Monoclinic SnSO3 from first principles

This crystal was modelled from PbSO3 (P21/m) by replacing Pb by Sn.

Method
We optimised the atoms and lattice with plane-wave r2SCAN in VASP, keeping the symmetry. We then ran the hybrid HSE06@PBE (GPAW) on the result. For comparison we relaxed it with PBEsol (VASP).

Computing times, on virtual CPUs of a shared Intel Xeon server
Method | k-points | One run
r2SCAN (VASP) | 6×5×4 | not given
r2SCAN (GPAW) | 6×5×4 | 3.8 min on 8 CPUs
PBEsol (VASP) | 6×5×4 | not given
TPSS (VASP) | 6×5×4 | not given
HSE06@PBE (GPAW) | 3×3×3 | 2.1 min on 4 CPUs
One run is the wall time to compute the 10-atom cell from scratch, at fixed geometry with those k-points, plus any analysis of its bands, orbitals and charges, which differs between methods.

The formation energy's elemental references include the S8 molecule.

Structure
{"space_group": "P21/m (No. 11)", "abc_angstrom": [4.621, 5.415, 6.614], "angles": [90, 107.85, 90], "sites": [["O", "4f", 0.0638, 0.5277, 0.3005], ["O", "2e", 0.3263, 0.75, 0.0895], ["S", "2e", 0.0292, 0.75, 0.1497], ["Sn", "2e", 0.6945, 0.25, 0.2648]]}

Sn has 3 O at 2.23 to 2.32 Å; S has 3 O at 1.54 Å.

Properties
Property | r2SCAN | HSE06@PBE | PBEsol
Band gap (eV) | 3.29 | 3.92 | 2.73
Formation energy (eV/atom) | −1.296 | n/a | −1.303
Volume per atom (Å³) | 15.75 | n/a | 14.68
Mean static permittivity | n/a | n/a | 26.8
Harmonic-mean electron mass (m_e) | 0.730 | n/a | 0.638
Long-wavelength refractive index | n/a | n/a | 2.14

In r2SCAN the gap is direct; the valence edge is mainly O p and Sn s. Local-orbital LDA in the program SIESTA disagrees on the volume per atom, giving 13.35 Å³.

Stability
At 0 K, PBEsol finds it unstable against strain, though local-orbital LDA in the program SIESTA finds no imaginary vibration at the zone centre.